Relaxed structures: Mn2Te3

Films of Mn2Te3 with (10-11) faces were cut to different thicknesses. Each has the bulk's composition, and bare surfaces. The in-plane lattice was held at the bulk's, and all atoms relaxed.

The (10-11) surface of Mn2Te3 (P63/mcm), 4.0 Å film, spin-polarized, relaxed in PBEsol (VASP):
10
Lattice="8.7467 -0.0001 0 -2.5712 6.1943 0 0 0 16.5286" pbc="T T F"
Te 7.298 0.745 6.475
Te 1.829 3.065 6.878
Mn 3.515 4.897 7.512
Mn -0.765 3.021 7.641
Te -0.829 5.655 8.049
Te 5.467 3.532 8.48
Mn 5.403 6.166 8.888
Mn 1.123 4.289 9.017
Te 2.809 6.122 9.651
Te -0.088 2.247 10.053

The (10-11) surface of Mn2Te3 (P63/mcm), 6.1 Å film, spin-polarized, relaxed in PBEsol (VASP):
15
Lattice="8.7467 -0.0001 0 -2.5712 6.1943 0 0 0 18.5471" pbc="T T F"
Te 7.744 0.762 6.605
Te 1.678 3.189 7.06
Mn 3.535 5.037 7.198
Mn -0.829 3.129 7.821
Te 5.314 3.348 7.956
Te -0.732 5.724 8.28
Mn 5.396 5.813 9.034
Te 5.235 0.112 9.274
Mn 1.085 4.023 9.513
Te -0.701 2.107 10.267
Te 2.888 2.341 10.591
Mn 1.206 0.342 10.726
Mn 2.949 4.794 11.349
Te 5.568 4.803 11.487
Te 0.432 4.989 11.942

The (10-11) surface of Mn2Te3 (P63/mcm), 8.1 Å film, spin-polarized, relaxed in PBEsol (VASP):
20
Lattice="8.7467 -0.0001 0 -2.5712 6.1943 0 0 0 20.5655" pbc="T T F"
Te 7.669 0.903 6.553
Te 1.637 3.299 7.13
Mn 3.468 5.164 7.168
Mn -0.878 3.255 7.801
Te 5.262 3.438 7.831
Te -0.73 5.837 8.431
Mn 5.389 5.907 8.929
Te 5.267 0.018 9.401
Mn 1.01 4.097 9.635
Te -0.822 2.125 10.178
Te 2.889 2.364 10.388
Mn 1.057 0.392 10.931
Te 5.547 4.471 11.165
Mn 2.853 4.775 11.637
Te 0.225 4.846 12.134
Te 5.552 1.051 12.735
Mn 2.945 1.234 12.764
Te 0.43 1.19 13.435
Mn 4.775 5.518 13.398
Te 3.144 3.586 14.012
